Relaxed structures: NbPdSi

Biaxial strain was applied to NbPdSi in the (001) plane. Positive strain is tensile. The atoms and the rest of the lattice relaxed, so that the only stress is the imposed one.

NbPdSi (Pnma), relaxed in r2SCAN:
{"group": "Pnma", "cell": {"a": 6.464, "b": 3.752, "c": 7.451}, "sites": [["Nb", "4c", 0.0274, 0.25, 0.8365], ["Pd", "4c", 0.148, 0.25, 0.4374], ["Si", "4c", 0.2307, 0.75, 0.6305]]}

NbPdSi (Pnma), relaxed in HSE06:
{"group": "Pnma", "cell": {"a": 6.461, "b": 3.731, "c": 7.429}, "sites": [["Nb", "4c", 0.027, 0.25, 0.8377], ["Pd", "4c", 0.1485, 0.25, 0.4375], ["Si", "4c", 0.2301, 0.75, 0.631]]}

NbPdSi (Pnma), relaxed in HSE12:
{"group": "Pnma", "cell": {"a": 6.461, "b": 3.722, "c": 7.416}, "sites": [["Nb", "4c", 0.0269, 0.25, 0.8378], ["Pd", "4c", 0.1486, 0.25, 0.4376], ["Si", "4c", 0.2298, 0.75, 0.6312]]}

NbPdSi (Pnma), -1% biaxial strain in the (001) plane, relaxed in r2SCAN:
{"group": "Pnma", "cell": {"a": 6.4, "b": 3.714, "c": 7.524}, "sites": [["Nb", "4c", 0.0278, 0.25, 0.8377], ["Pd", "4c", 0.1479, 0.25, 0.4363], ["Si", "4c", 0.2301, 0.75, 0.6315]]}

NbPdSi (Pnma), -1% biaxial strain in the (001) plane, relaxed in PBEsol:
{"group": "Pnma", "cell": {"a": 6.343, "b": 3.709, "c": 7.477}, "sites": [["Nb", "4c", 0.0281, 0.25, 0.8361], ["Pd", "4c", 0.1482, 0.25, 0.4368], ["Si", "4c", 0.2314, 0.75, 0.631]]}

NbPdSi (Pnma), -1% biaxial strain in the (001) plane, relaxed in HSE06:
{"group": "Pnma", "cell": {"a": 6.395, "b": 3.693, "c": 7.506}, "sites": [["Nb", "4c", 0.0273, 0.25, 0.8393], ["Pd", "4c", 0.1481, 0.25, 0.436], ["Si", "4c", 0.2292, 0.75, 0.6322]]}

NbPdSi (Pnma), -1% biaxial strain in the (001) plane, relaxed in HSE12:
{"group": "Pnma", "cell": {"a": 6.396, "b": 3.685, "c": 7.497}, "sites": [["Nb", "4c", 0.0271, 0.25, 0.8398], ["Pd", "4c", 0.1481, 0.25, 0.4359], ["Si", "4c", 0.2288, 0.75, 0.6324]]}

NbPdSi (Pnma), +1% biaxial strain in the (001) plane, relaxed in r2SCAN:
{"group": "Pnma", "cell": {"a": 6.529, "b": 3.789, "c": 7.387}, "sites": [["Nb", "4c", 0.0269, 0.25, 0.8357], ["Pd", "4c", 0.1481, 0.25, 0.4384], ["Si", "4c", 0.231, 0.75, 0.6295]]}

NbPdSi (Pnma), +1% biaxial strain in the (001) plane, relaxed in PBEsol:
{"group": "Pnma", "cell": {"a": 6.471, "b": 3.784, "c": 7.343}, "sites": [["Nb", "4c", 0.027, 0.25, 0.8341], ["Pd", "4c", 0.1483, 0.25, 0.4387], ["Si", "4c", 0.2321, 0.75, 0.629]]}

NbPdSi (Pnma), +1% biaxial strain in the (001) plane, relaxed in HSE06:
{"group": "Pnma", "cell": {"a": 6.525, "b": 3.768, "c": 7.363}, "sites": [["Nb", "4c", 0.0266, 0.25, 0.8366], ["Pd", "4c", 0.1488, 0.25, 0.4386], ["Si", "4c", 0.2306, 0.75, 0.63]]}

NbPdSi (Pnma), +1% biaxial strain in the (001) plane, relaxed in HSE12:
{"group": "Pnma", "cell": {"a": 6.525, "b": 3.759, "c": 7.351}, "sites": [["Nb", "4c", 0.0265, 0.25, 0.8366], ["Pd", "4c", 0.149, 0.25, 0.4387], ["Si", "4c", 0.2304, 0.75, 0.6301]]}

NbPdSi (Pnma), +2% biaxial strain in the (001) plane, relaxed in r2SCAN:
{"group": "Pnma", "cell": {"a": 6.594, "b": 3.826, "c": 7.328}, "sites": [["Nb", "4c", 0.0264, 0.25, 0.835], ["Pd", "4c", 0.1482, 0.25, 0.4392], ["Si", "4c", 0.2313, 0.75, 0.6285]]}

NbPdSi (Pnma), +2% biaxial strain in the (001) plane, relaxed in PBEsol:
{"group": "Pnma", "cell": {"a": 6.535, "b": 3.822, "c": 7.285}, "sites": [["Nb", "4c", 0.0264, 0.25, 0.8334], ["Pd", "4c", 0.1484, 0.25, 0.4395], ["Si", "4c", 0.2322, 0.75, 0.6279]]}

NbPdSi (Pnma), +2% biaxial strain in the (001) plane, relaxed in HSE06:
{"group": "Pnma", "cell": {"a": 6.589, "b": 3.805, "c": 7.304}, "sites": [["Nb", "4c", 0.026, 0.25, 0.8359], ["Pd", "4c", 0.149, 0.25, 0.4395], ["Si", "4c", 0.2309, 0.75, 0.629]]}

NbPdSi (Pnma), +2% biaxial strain in the (001) plane, relaxed in HSE12:
{"group": "Pnma", "cell": {"a": 6.59, "b": 3.796, "c": 7.293}, "sites": [["Nb", "4c", 0.0259, 0.25, 0.8361], ["Pd", "4c", 0.1492, 0.25, 0.4396], ["Si", "4c", 0.2306, 0.75, 0.6292]]}

NbPdSi (Pnma), +2% biaxial strain in the (001) plane, other dimensions held, relaxed in r2SCAN:
{"group": "Pnma", "cell": {"a": 6.594, "b": 3.826, "c": 7.452}, "sites": [["Nb", "4c", 0.0268, 0.25, 0.8365], ["Pd", "4c", 0.1484, 0.25, 0.4382], ["Si", "4c", 0.2305, 0.75, 0.6294]]}

NbPdSi (Pnma), +2% biaxial strain in the (001) plane, other dimensions held, relaxed in PBEsol:
{"group": "Pnma", "cell": {"a": 6.535, "b": 3.822, "c": 7.407}, "sites": [["Nb", "4c", 0.0269, 0.25, 0.8347], ["Pd", "4c", 0.1486, 0.25, 0.4386], ["Si", "4c", 0.2316, 0.75, 0.6287]]}

NbPdSi (Pnma), +2% biaxial strain in the (001) plane, other dimensions held, relaxed in HSE06:
{"group": "Pnma", "cell": {"a": 6.589, "b": 3.805, "c": 7.43}, "sites": [["Nb", "4c", 0.0265, 0.25, 0.8375], ["Pd", "4c", 0.1492, 0.25, 0.4384], ["Si", "4c", 0.2301, 0.75, 0.6299]]}

NbPdSi (Pnma), +2% biaxial strain in the (001) plane, other dimensions held, relaxed in HSE12:
{"group": "Pnma", "cell": {"a": 6.59, "b": 3.796, "c": 7.418}, "sites": [["Nb", "4c", 0.0263, 0.25, 0.8375], ["Pd", "4c", 0.1494, 0.25, 0.4386], ["Si", "4c", 0.2299, 0.75, 0.63]]}
